Relaxed structures: LaCuO2

In LaCuO2, every O atom was replaced by S or Se. Each began in the structure of LaCuO2, and the atoms and the lattice relaxed within its symmetry.

LaCuS2 (R-3m), relaxed in r2SCAN (VASP):
{"group": "R-3m", "cell": {"a": 4.418, "c": 20.97}, "sites": [["Cu", "3a", 0, 0, 0], ["La", "3b", 0, 0, 0.5], ["S", "6c", 0, 0, 0.1007]]}

LaCuSe2 (R-3m), unstable to distortion according to a learned potential, relaxed in r2SCAN (VASP):
{"group": "R-3m", "cell": {"a": 4.561, "c": 22.282}, "sites": [["Cu", "3a", 0, 0, 0], ["La", "3b", 0, 0, 0.5], ["Se", "6c", 0, 0, 0.1003]]}

LaCuSe2 (R-3m), unstable to distortion according to a learned potential, relaxed in PBEsol (VASP):
{"group": "R-3m", "cell": {"a": 4.527, "c": 22.021}, "sites": [["Cu", "3a", 0, 0, 0], ["La", "3b", 0, 0, 0.5], ["Se", "6c", 0, 0, 0.101]]}
